Relaxed structures: AlB6N7

Hydrostatic pressure was applied to AlB6N7. The atoms and the lattice relaxed at each pressure.

AlB6N7 (Fmm2), at 1 GPa, relaxed in r2SCAN+D3(BJ) (VASP):
{"group": "Fmm2", "cell": {"a": 6.317, "b": 18.244, "c": 4.441}, "sites": [["Al", "4a", 0, 0, 0.7172], ["B", "8c", 0, 0.0768, 0.209], ["B", "8c", 0, 0.1502, 0.7184], ["B", "8c", 0, 0.214, 0.2186], ["N", "4a", 0, 0, 0.3249], ["N", "8c", 0, 0.0849, 0.8919], ["N", "8c", 0, 0.145, 0.3877], ["N", "8c", 0, 0.2179, 0.8868]]}

AlB6N7 (Fmm2), at 1 GPa, relaxed in PBE+D3(BJ) (VASP):
{"group": "Fmm2", "cell": {"a": 6.295, "b": 18.301, "c": 4.454}, "sites": [["Al", "4a", 0, 0, 0.7174], ["B", "8c", 0, 0.0769, 0.2092], ["B", "8c", 0, 0.1503, 0.7182], ["B", "8c", 0, 0.214, 0.2186], ["N", "4a", 0, 0, 0.324], ["N", "8c", 0, 0.0851, 0.8923], ["N", "8c", 0, 0.1451, 0.3877], ["N", "8c", 0, 0.218, 0.8868]]}

AlB6N7 (Fmm2), at 2 GPa, relaxed in r2SCAN+D3(BJ) (VASP):
{"group": "Fmm2", "cell": {"a": 6.2, "b": 18.236, "c": 4.435}, "sites": [["Al", "4a", 0, 0, 0.7176], ["B", "8c", 0, 0.0768, 0.209], ["B", "8c", 0, 0.1502, 0.7184], ["B", "8c", 0, 0.214, 0.2186], ["N", "4a", 0, 0, 0.3248], ["N", "8c", 0, 0.0849, 0.8919], ["N", "8c", 0, 0.1451, 0.3877], ["N", "8c", 0, 0.2179, 0.8867]]}

AlB6N7 (Fmm2), at 2 GPa, relaxed in PBE+D3(BJ) (VASP):
{"group": "Fmm2", "cell": {"a": 6.169, "b": 18.293, "c": 4.448}, "sites": [["Al", "4a", 0, 0, 0.7178], ["B", "8c", 0, 0.0769, 0.2092], ["B", "8c", 0, 0.1503, 0.7182], ["B", "8c", 0, 0.214, 0.2186], ["N", "4a", 0, 0, 0.3238], ["N", "8c", 0, 0.0852, 0.8922], ["N", "8c", 0, 0.1451, 0.3877], ["N", "8c", 0, 0.218, 0.8868]]}

AlB6N7 (Fmm2), at 4 GPa, relaxed in r2SCAN+D3(BJ) (VASP):
{"group": "Fmm2", "cell": {"a": 6.019, "b": 18.22, "c": 4.424}, "sites": [["Al", "4a", 0, 0, 0.7182], ["B", "8c", 0, 0.0769, 0.2091], ["B", "8c", 0, 0.1502, 0.7184], ["B", "8c", 0, 0.214, 0.2186], ["N", "4a", 0, 0, 0.3245], ["N", "8c", 0, 0.085, 0.8918], ["N", "8c", 0, 0.1451, 0.3876], ["N", "8c", 0, 0.2179, 0.8867]]}

AlB6N7 (Fmm2), at 4 GPa, relaxed in PBE+D3(BJ) (VASP):
{"group": "Fmm2", "cell": {"a": 5.978, "b": 18.277, "c": 4.436}, "sites": [["Al", "4a", 0, 0, 0.7185], ["B", "8c", 0, 0.077, 0.2093], ["B", "8c", 0, 0.1504, 0.7182], ["B", "8c", 0, 0.214, 0.2185], ["N", "4a", 0, 0, 0.3236], ["N", "8c", 0, 0.0853, 0.8921], ["N", "8c", 0, 0.1451, 0.3876], ["N", "8c", 0, 0.218, 0.8867]]}
